Computed properties of HfTaNbWSi2 (Amm2)

This crystal was modelled from HfTa2WSi2 (Fmm2; itself made from Ta2Si by substitution) by replacing 50% of the Ta by Nb in an ordered pattern, then rearranging the Nb and Ta atoms into a pattern of space group Amm2.

r2SCAN: meta-GGA DFT (our DFT code), gave the structure
HSE06: hybrid DFT (our DFT code), at the r2SCAN geometry
PET-MAD-S 1.6: machine-learned potential, relaxed for itself

Computing times, on virtual CPUs of a shared AMD EPYC server
Method | k-points | One run
r2SCAN (our DFT code) | 7×6×6 | 2.4 min on 1 CPU
r2SCAN (GPAW) | 7×6×6 | not given
SCAN+rVV10 (VASP) | 7×6×6 | not given
r2SCAN+rVV10 (VASP) | 7×6×6 | not given
HSE06 (our DFT code) | 7×6×6 | 2.6 min on 8 CPUs
PET-MAD-S 1.6 | n/a | under 1 s on 1 CPU
One run is the wall time to compute the 12-atom cell from scratch, at fixed geometry with those k-points, plus any analysis of its bands, orbitals and charges, which differs between methods.

HSE06 tends to make a metal's bands too wide and its moments too large, so a GGA is often nearer to measurement. The density of states is a broadened average over interpolated bands, and can be 20% or more from the value at the Fermi level itself. The k-mesh alone can make changes of about 3% in the density of states, so its trend here is hardly resolved.

The crystal is orthorhombic (Amm2). Its primitive cell in extended XYZ format, in Å:
12
Lattice="5.0769 0 0 0 -4.3834 4.3646 0 -4.369 -4.3791" pbc="T T T"
Si 1.271 -2.189 -2.153
Si 3.81 -6.568 -2.16
Si 3.81 -2.189 -2.153
Si 1.271 -6.568 -2.16
Hf 0.002 -4.377 -3.01
Hf 2.541 -4.384 1.361
Nb 0.002 -2.95 0.025
Nb 0.002 -5.814 0.021
Ta 2.541 -7.334 0.018
Ta 2.541 -1.43 0.027
W 0.002 -4.387 2.882
W 2.541 -4.38 -1.519

Method | Formation energy (eV/atom) | Volume per atom (Å³) | Bulk modulus (GPa) | Density of states within 0.4 eV of E_F (states/eV per atom)
r2SCAN | −0.527 | 16.19 | n/a | 0.59
HSE06 | n/a | n/a | n/a | 0.47
PET-MAD-S 1.6 | −0.534 | 16.13 | 181 | n/a

It has no band gap in r2SCAN, and the states at the Fermi level are mainly W d, Nb d and Ta d. It has none in HSE06 either.

At 0 K, PET-MAD-S 1.6 finds no imaginary vibration in a supercell of 24 atoms.